Relaxed structures: NaTaF6

In NaTaF6, every Na atom was replaced by K or Cu. Each began in the structure of NaTaF6, and the atoms and the lattice relaxed within its symmetry.

NaTaF6 (P42/mcm), relaxed in r2SCAN:
{"group": "P4_2/mcm", "cell": {"a": 4.892, "c": 9.143}, "sites": [["F", "4i", 0.2243, 0.2243, 0], ["F", "8o", 0.3019, 0.3019, 0.3548], ["Na", "2b", 0, 0, 0.25], ["Ta", "2c", 0.5, 0.5, 0]]}

KTaF6 (P42/mcm), relaxed in r2SCAN:
{"group": "P4_2/mcm", "cell": {"a": 5.264, "c": 9.673}, "sites": [["F", "4i", 0.2428, 0.2428, 0], ["F", "8o", 0.3179, 0.3179, 0.3618], ["K", "2b", 0, 0, 0.25], ["Ta", "2c", 0.5, 0.5, 0]]}

KTaF6 (P42/mcm), relaxed in PBEsol:
{"group": "P4_2/mcm", "cell": {"a": 5.283, "c": 9.831}, "sites": [["F", "4i", 0.2439, 0.2439, 0], ["F", "8o", 0.3183, 0.3183, 0.3638], ["K", "2b", 0, 0, 0.25], ["Ta", "2c", 0.5, 0.5, 0]]}

KTaF6 (P42/mcm), relaxed in HSE06:
{"group": "P4_2/mcm", "cell": {"a": 5.321, "c": 9.954}, "sites": [["F", "4i", 0.2464, 0.2464, 0], ["F", "8o", 0.3199, 0.3199, 0.3658], ["K", "2b", 0, 0, 0.25], ["Ta", "2c", 0.5, 0.5, 0]]}

CuTaF6 (P42/mcm), unstable to distortion according to a learned potential, relaxed in PBEsol:
{"group": "P4_2/mcm", "cell": {"a": 4.74, "c": 8.978}, "sites": [["Cu", "2b", 0, 0, 0.25], ["F", "4i", 0.2166, 0.2166, 0], ["F", "8o", 0.2926, 0.2926, 0.3517], ["Ta", "2c", 0.5, 0.5, 0]]}

CuTaF6 (P42/mcm), unstable to distortion according to a learned potential, relaxed in HSE06:
{"group": "P4_2/mcm", "cell": {"a": 4.845, "c": 9.268}, "sites": [["Cu", "2b", 0, 0, 0.25], ["F", "4i", 0.2236, 0.2236, 0], ["F", "8o", 0.2995, 0.2995, 0.3564], ["Ta", "2c", 0.5, 0.5, 0]]}

CuTaF6 (P42/mcm), held on the lattice of NaTaF6, relaxed in r2SCAN:
{"group": "P4_2/mcm", "cell": {"a": 4.892, "c": 9.143}, "sites": [["Cu", "2b", 0, 0, 0.25], ["F", "4i", 0.2247, 0.2247, 0], ["F", "8o", 0.2982, 0.2982, 0.3548], ["Ta", "2c", 0.5, 0.5, 0]]}

CuTaF6 (P42/mcm), held on the lattice of NaTaF6, relaxed in PBEsol:
{"group": "P4_2/mcm", "cell": {"a": 4.934, "c": 9.296}, "sites": [["Cu", "2b", 0, 0, 0.25], ["F", "4i", 0.2271, 0.2271, 0], ["F", "8o", 0.2996, 0.2996, 0.3569], ["Ta", "2c", 0.5, 0.5, 0]]}

CuTaF6 (P42/mcm), held on the lattice of NaTaF6, relaxed in HSE06:
{"group": "P4_2/mcm", "cell": {"a": 4.957, "c": 9.371}, "sites": [["Cu", "2b", 0, 0, 0.25], ["F", "4i", 0.2294, 0.2294, 0], ["F", "8o", 0.303, 0.303, 0.3584], ["Ta", "2c", 0.5, 0.5, 0]]}
